Computed properties of Mg2Hg2SeS3 (Pm)

Mg2Hg2SeS3 was built from MgHgSe2 (Pmn21) by replacing 75% of the Se by S in an ordered pattern.

Our DFT code relaxed the cell in HSE06, with our DFT code's soft PAW datasets, plane waves to 420 eV, Gaussian smearing of 0.02 eV. A copy was also relaxed with r2SCAN (our DFT code) and the machine-learned potential PET-OMAD-S.

Computing times, on virtual CPUs of a shared AMD EPYC server
Method | k-points | One run
HSE06 (our DFT code) | 7×3×5 | 1.9 min on 2 CPUs
r2SCAN (our DFT code) | 7×3×5 | 71 s on 1 CPU
MN15-L (VASP) | 7×3×5 | not given
M06-SX (VASP) | 4×2×3 | not given
PET-OMAD-S | n/a | under 1 s on 1 CPU
One run is the wall time to compute the 8-atom cell from scratch, at fixed geometry with those k-points, plus any analysis of its bands, orbitals and charges, which differs between methods.

Spin-orbit coupling is left out of the properties listed below, though the crystal holds Hg.

{"space_group": "Pm (No. 6)", "abc_angstrom": [5.859, 4.159, 8.248], "angles": [90, 90.11, 90], "sites": [["Mg", "1a", 0.0081, 0, 0.8688], ["Mg", "1b", 0.4797, 0.5, 0.1241], ["S", "1a", 0.7583, 0, 0.6315], ["S", "1b", 0.2574, 0.5, 0.3751], ["Se", "1a", 0.7348, 0, 0.1132], ["S", "1b", 0.2348, 0.5, 0.8809], ["Hg", "1a", 0.0001, 0, 0.3724], ["Hg", "1b", 0.5035, 0.5, 0.6339]]}

Property | Method and value
Band gap (eV) | HSE06 gives 1.80, r2SCAN gives 1.27
Volume per atom (Å³) | HSE06 gives 25.12, r2SCAN gives 25.13, PET-OMAD-S gives 24.68
Bulk modulus (GPa) | PET-OMAD-S gives 54
Harmonic-mean electron mass (m_e) | r2SCAN gives 0.176
Shear modulus (GPa) | PET-OMAD-S gives 15
Debye temperature from elasticity (K) | PET-OMAD-S gives 194

In HSE06 the gap is nearly direct. Local-orbital PBEsol+D3(BJ) in the program GPAW disagrees on the band gap, giving 0.76 eV.

At 0 K, HSE06 finds no imaginary vibration at the zone centre. Its HSE06 energy of mixing from MgHgSe2 and MgHgS2 in the Pmn21 structure is +15 meV/atom.